MgZnSn2O6 (Pmc21)

This crystal was derived from MgZnGe2O6 (Pmc21; itself made from MgSiO3 by substitution) by replacing Ge by Sn.

How was it computed?
VASP relaxed the cell in PBE, with PBE PAW potentials (O, Mg, Zn, Sn_d), a 520 eV cutoff, Gaussian smearing of 0.02 eV. That geometry also served for the hybrid HSE06@PBE (GPAW). A copy was also relaxed with the machine-learned potential SevenNet-l3i5+D3(BJ).

Computing times, on virtual CPUs of a shared server
Method | k-points | One run
PBE (VASP) | 3×4×4 | not given
r2SCAN (VASP) | 3×4×4 | not given
HSE06@PBE (GPAW) | 2×2×2 | 3.9 min on 6 CPUs
SevenNet-l3i5+D3(BJ) | n/a | 1.9 s on 1 CPU
One run is the wall time to compute the 20-atom cell from scratch, at fixed geometry with those k-points, plus any analysis of its bands, orbitals and charges, which differs between methods.

Where are the atoms?
The crystal is orthorhombic (Pmc21). Its primitive cell in POSCAR format:
MgZnSn2O6
1.0
7.8894 0 0
0 5.3496 0
0 0 5.4184
O Mg Zn Sn
12 2 2 4
Direct
0.6705 0.9355 0.1886
0.8131 0.4055 0.3377
0.3295 0.0645 0.6886
0.1869 0.5945 0.8377
0.8131 0.5945 0.8377
0.6705 0.0645 0.6886
0.1869 0.4055 0.3377
0.3295 0.9355 0.1886
0 0.8667 0.4005
0.5 0.3947 0.0824
0 0.1333 0.9005
0.5 0.6053 0.5824
0.5 0.7641 0.9499
0.5 0.2359 0.4499
0 0.2305 0.5212
0 0.7695 0.0212
0.2532 0.2558 0.9968
0.2532 0.7442 0.4968
0.7468 0.7442 0.4968
0.7468 0.2558 0.9968

What does the calculation predict?
Method | Band gap (eV) | Formation energy (eV/atom) | Volume per atom (Å³) | Harmonic-mean electron mass (m_e)
PBE | 1.48 | −1.754 | 11.43 | 0.210
HSE06@PBE | 2.99 | n/a | n/a | n/a
SevenNet-l3i5+D3(BJ) | n/a | −1.856 | 11.21 | n/a

In PBE the gap is nearly direct; the valence edge is mainly O p; the conduction edge is mainly Sn s and O s.

What is known of its stability?
At 0 K, SevenNet-l3i5+D3(BJ) finds it unstable, with imaginary vibration at the zone centre (down to 96i cm⁻¹).